Relaxed structures: Zr6CN5

In Zr6CN5, every N atom was replaced by B or O. Each began in the structure of Zr6CN5, and the atoms and the lattice relaxed within its symmetry.

Zr6CN5 (P4/mmm), relaxed in PBEsol (our DFT code):
{"group": "P4/mmm", "cell": {"a": 3.232, "c": 13.734}, "sites": [["C", "1d", 0.5, 0.5, 0.5], ["N", "1a", 0, 0, 0], ["N", "2g", 0, 0, 0.3307], ["N", "2h", 0.5, 0.5, 0.1669], ["Zr", "1b", 0, 0, 0.5], ["Zr", "1c", 0.5, 0.5, 0], ["Zr", "2g", 0, 0, 0.1648], ["Zr", "2h", 0.5, 0.5, 0.3346]]}

Zr6CN5 (P4/mmm), relaxed in r2SCAN+rVV10 (VASP):
{"group": "P4/mmm", "cell": {"a": 3.252, "c": 13.82}, "sites": [["C", "1d", 0.5, 0.5, 0.5], ["N", "1a", 0, 0, 0], ["N", "2g", 0, 0, 0.33], ["N", "2h", 0.5, 0.5, 0.1672], ["Zr", "1b", 0, 0, 0.5], ["Zr", "1c", 0.5, 0.5, 0], ["Zr", "2g", 0, 0, 0.1644], ["Zr", "2h", 0.5, 0.5, 0.3353]]}

Zr6CN5 (P4/mmm), relaxed in TM (VASP):
{"group": "P4/mmm", "cell": {"a": 3.251, "c": 13.815}, "sites": [["C", "1d", 0.5, 0.5, 0.5], ["N", "1a", 0, 0, 0], ["N", "2g", 0, 0, 0.3305], ["N", "2h", 0.5, 0.5, 0.1672], ["Zr", "1b", 0, 0, 0.5], ["Zr", "1c", 0.5, 0.5, 0], ["Zr", "2g", 0, 0, 0.1647], ["Zr", "2h", 0.5, 0.5, 0.3352]]}

Zr6CB5 (P4/mmm), relaxed in PBEsol (our DFT code):
{"group": "P4/mmm", "cell": {"a": 3.415, "c": 14.467}, "sites": [["B", "1a", 0, 0, 0], ["B", "2g", 0, 0, 0.3345], ["B", "2h", 0.5, 0.5, 0.1682], ["C", "1d", 0.5, 0.5, 0.5], ["Zr", "1b", 0, 0, 0.5], ["Zr", "1c", 0.5, 0.5, 0], ["Zr", "2g", 0, 0, 0.1685], ["Zr", "2h", 0.5, 0.5, 0.3399]]}

Zr6CB5 (P4/mmm), relaxed in r2SCAN+rVV10 (VASP):
{"group": "P4/mmm", "cell": {"a": 3.445, "c": 14.589}, "sites": [["B", "1a", 0, 0, 0], ["B", "2g", 0, 0, 0.3348], ["B", "2h", 0.5, 0.5, 0.1679], ["C", "1d", 0.5, 0.5, 0.5], ["Zr", "1b", 0, 0, 0.5], ["Zr", "1c", 0.5, 0.5, 0], ["Zr", "2g", 0, 0, 0.1687], ["Zr", "2h", 0.5, 0.5, 0.3401]]}

Zr6CB5 (P4/mmm), relaxed in TM (VASP):
{"group": "P4/mmm", "cell": {"a": 3.428, "c": 14.523}, "sites": [["B", "1a", 0, 0, 0], ["B", "2g", 0, 0, 0.3345], ["B", "2h", 0.5, 0.5, 0.1682], ["C", "1d", 0.5, 0.5, 0.5], ["Zr", "1b", 0, 0, 0.5], ["Zr", "1c", 0.5, 0.5, 0], ["Zr", "2g", 0, 0, 0.1684], ["Zr", "2h", 0.5, 0.5, 0.3396]]}

Zr6CO5 (P4/mmm), relaxed in PBEsol (our DFT code):
{"group": "P4/mmm", "cell": {"a": 3.137, "c": 15.393}, "sites": [["C", "1d", 0.5, 0.5, 0.5], ["O", "1a", 0, 0, 0], ["O", "2g", 0, 0, 0.3457], ["O", "2h", 0.5, 0.5, 0.2125], ["Zr", "1b", 0, 0, 0.5], ["Zr", "1c", 0.5, 0.5, 0], ["Zr", "2g", 0, 0, 0.153], ["Zr", "2h", 0.5, 0.5, 0.3534]]}

Zr6CO5 (P4/mmm), relaxed in r2SCAN+rVV10 (VASP):
{"group": "P4/mmm", "cell": {"a": 3.154, "c": 15.538}, "sites": [["C", "1d", 0.5, 0.5, 0.5], ["O", "1a", 0, 0, 0], ["O", "2g", 0, 0, 0.3459], ["O", "2h", 0.5, 0.5, 0.2152], ["Zr", "1b", 0, 0, 0.5], ["Zr", "1c", 0.5, 0.5, 0], ["Zr", "2g", 0, 0, 0.1525], ["Zr", "2h", 0.5, 0.5, 0.3532]]}

Zr6CO5 (P4/mmm), relaxed in TM (VASP):
{"group": "P4/mmm", "cell": {"a": 3.161, "c": 15.458}, "sites": [["C", "1d", 0.5, 0.5, 0.5], ["O", "1a", 0, 0, 0], ["O", "2g", 0, 0, 0.344], ["O", "2h", 0.5, 0.5, 0.2131], ["Zr", "1b", 0, 0, 0.5], ["Zr", "1c", 0.5, 0.5, 0], ["Zr", "2g", 0, 0, 0.1534], ["Zr", "2h", 0.5, 0.5, 0.3538]]}

Zr6CB5 (P4/mmm), held on the lattice of Zr6CN5, relaxed in r2SCAN (our DFT code):
{"group": "P4/mmm", "cell": {"a": 3.256, "c": 13.839}, "sites": [["B", "1a", 0, 0, 0], ["B", "2g", 0, 0, 0.3335], ["B", "2h", 0.5, 0.5, 0.1677], ["C", "1d", 0.5, 0.5, 0.5], ["Zr", "1b", 0, 0, 0.5], ["Zr", "1c", 0.5, 0.5, 0], ["Zr", "2g", 0, 0, 0.168], ["Zr", "2h", 0.5, 0.5, 0.3384]]}

Zr6CB5 (P4/mmm), held on the lattice of Zr6CN5, relaxed in PBEsol (our DFT code):
{"group": "P4/mmm", "cell": {"a": 3.232, "c": 13.733}, "sites": [["B", "1a", 0, 0, 0], ["B", "2g", 0, 0, 0.3333], ["B", "2h", 0.5, 0.5, 0.1678], ["C", "1d", 0.5, 0.5, 0.5], ["Zr", "1b", 0, 0, 0.5], ["Zr", "1c", 0.5, 0.5, 0], ["Zr", "2g", 0, 0, 0.1679], ["Zr", "2h", 0.5, 0.5, 0.3383]]}

Zr6CB5 (P4/mmm), held on the lattice of Zr6CN5, relaxed in r2SCAN+rVV10 (VASP):
{"group": "P4/mmm", "cell": {"a": 3.252, "c": 13.82}, "sites": [["B", "1a", 0, 0, 0], ["B", "2g", 0, 0, 0.3334], ["B", "2h", 0.5, 0.5, 0.1677], ["C", "1d", 0.5, 0.5, 0.5], ["Zr", "1b", 0, 0, 0.5], ["Zr", "1c", 0.5, 0.5, 0], ["Zr", "2g", 0, 0, 0.168], ["Zr", "2h", 0.5, 0.5, 0.3383]]}

Zr6CB5 (P4/mmm), held on the lattice of Zr6CN5, relaxed in TM (VASP):
{"group": "P4/mmm", "cell": {"a": 3.251, "c": 13.816}, "sites": [["B", "1a", 0, 0, 0], ["B", "2g", 0, 0, 0.3334], ["B", "2h", 0.5, 0.5, 0.1679], ["C", "1d", 0.5, 0.5, 0.5], ["Zr", "1b", 0, 0, 0.5], ["Zr", "1c", 0.5, 0.5, 0], ["Zr", "2g", 0, 0, 0.1679], ["Zr", "2h", 0.5, 0.5, 0.3382]]}
